Relaxed structures: Co2GeSi

A uniaxial stress strained Co2GeSi along [001]. Positive strain is tensile. The atoms and the rest of the lattice relaxed, so that the only stress is the imposed one.

Co2GeSi (P21), -1.2% uniaxial strain along [001], relaxed in PBEsol:
{"group": "P2_1", "cell": {"a": 4.497, "b": 4.49, "c": 8.851, "beta": 90.13}, "sites": [["Co", "2a", 0.1345, 0.3581, 0.3079], ["Co", "2a", 0.1497, 0.3573, 0.7995], ["Co", "2a", 0.3554, 0.6468, 0.554], ["Co", "2a", 0.3616, 0.6376, 0.0537], ["Ge", "2a", 0.1572, 0.1568, 0.0469], ["Ge", "2a", 0.3401, 0.8399, 0.2987], ["Si", "2a", 0.159, 0.16, 0.5458], ["Si", "2a", 0.342, 0.8436, 0.7931]]}

Co2GeSi (P21), -1.2% uniaxial strain along [001], relaxed in r2SCAN:
{"group": "P2_1", "cell": {"a": 4.501, "b": 4.493, "c": 8.859, "beta": 90.14}, "sites": [["Co", "2a", 0.1342, 0.3583, 0.3083], ["Co", "2a", 0.1492, 0.3581, 0.7995], ["Co", "2a", 0.3558, 0.6464, 0.5541], ["Co", "2a", 0.3623, 0.6369, 0.0541], ["Ge", "2a", 0.1574, 0.1569, 0.0469], ["Ge", "2a", 0.3404, 0.8396, 0.299], ["Si", "2a", 0.1587, 0.1598, 0.5459], ["Si", "2a", 0.3418, 0.8441, 0.7927]]}

Co2GeSi (P21), +1.2% uniaxial strain along [001], relaxed in PBEsol:
{"group": "P2_1", "cell": {"a": 4.464, "b": 4.459, "c": 9.066, "beta": 90.13}, "sites": [["Co", "2a", 0.1347, 0.3583, 0.3087], ["Co", "2a", 0.1499, 0.3585, 0.8001], ["Co", "2a", 0.3548, 0.647, 0.5537], ["Co", "2a", 0.362, 0.6358, 0.0558], ["Ge", "2a", 0.1576, 0.1546, 0.0462], ["Ge", "2a", 0.3401, 0.8413, 0.2987], ["Si", "2a", 0.1585, 0.1599, 0.5448], ["Si", "2a", 0.3422, 0.8446, 0.7913]]}

Co2GeSi (P21), +1.2% uniaxial strain along [001], relaxed in r2SCAN:
{"group": "P2_1", "cell": {"a": 4.468, "b": 4.462, "c": 9.074, "beta": 90.14}, "sites": [["Co", "2a", 0.1342, 0.3586, 0.3092], ["Co", "2a", 0.1493, 0.3595, 0.8001], ["Co", "2a", 0.3552, 0.6467, 0.5537], ["Co", "2a", 0.363, 0.6347, 0.0564], ["Ge", "2a", 0.1579, 0.1545, 0.0461], ["Ge", "2a", 0.3403, 0.8411, 0.299], ["Si", "2a", 0.1582, 0.1597, 0.5449], ["Si", "2a", 0.342, 0.8452, 0.7907]]}

Co2GeSi (P21), +2.4% uniaxial strain along [001], relaxed in PBEsol:
{"group": "P2_1", "cell": {"a": 4.448, "b": 4.445, "c": 9.173, "beta": 90.13}, "sites": [["Co", "2a", 0.1347, 0.3588, 0.3092], ["Co", "2a", 0.1499, 0.3595, 0.8004], ["Co", "2a", 0.3545, 0.6469, 0.5535], ["Co", "2a", 0.3624, 0.6344, 0.0571], ["Ge", "2a", 0.1579, 0.1531, 0.0457], ["Ge", "2a", 0.3401, 0.8423, 0.2985], ["Si", "2a", 0.1583, 0.1596, 0.5442], ["Si", "2a", 0.3422, 0.8454, 0.7901]]}

Co2GeSi (P21), +2.4% uniaxial strain along [001], relaxed in r2SCAN:
{"group": "P2_1", "cell": {"a": 4.452, "b": 4.449, "c": 9.181, "beta": 90.13}, "sites": [["Co", "2a", 0.1342, 0.3591, 0.3098], ["Co", "2a", 0.1492, 0.3606, 0.8003], ["Co", "2a", 0.3549, 0.6466, 0.5535], ["Co", "2a", 0.3635, 0.6331, 0.0578], ["Ge", "2a", 0.1582, 0.1529, 0.0456], ["Ge", "2a", 0.3403, 0.8421, 0.2989], ["Si", "2a", 0.158, 0.1595, 0.5443], ["Si", "2a", 0.3419, 0.846, 0.7894]]}

Co2GeSi (P21), +2.4% uniaxial strain along [001], other dimensions held, relaxed in PBEsol:
{"group": "P2_1", "cell": {"a": 4.481, "b": 4.474, "c": 9.173, "beta": 90.14}, "sites": [["Co", "2a", 0.1335, 0.3597, 0.3098], ["Co", "2a", 0.1492, 0.3604, 0.8006], ["Co", "2a", 0.3555, 0.6463, 0.5539], ["Co", "2a", 0.3635, 0.6332, 0.0574], ["Ge", "2a", 0.1583, 0.1534, 0.0456], ["Ge", "2a", 0.3397, 0.8418, 0.2985], ["Si", "2a", 0.1588, 0.1602, 0.5443], ["Si", "2a", 0.3416, 0.8451, 0.7901]]}

Co2GeSi (P21), +2.4% uniaxial strain along [001], other dimensions held, relaxed in r2SCAN:
{"group": "P2_1", "cell": {"a": 4.484, "b": 4.477, "c": 9.181, "beta": 90.15}, "sites": [["Co", "2a", 0.1329, 0.3601, 0.3105], ["Co", "2a", 0.1484, 0.3616, 0.8006], ["Co", "2a", 0.356, 0.6459, 0.5539], ["Co", "2a", 0.3647, 0.6318, 0.0583], ["Ge", "2a", 0.1586, 0.1532, 0.0455], ["Ge", "2a", 0.34, 0.8416, 0.2989], ["Si", "2a", 0.1585, 0.1601, 0.5444], ["Si", "2a", 0.3413, 0.8456, 0.7893]]}
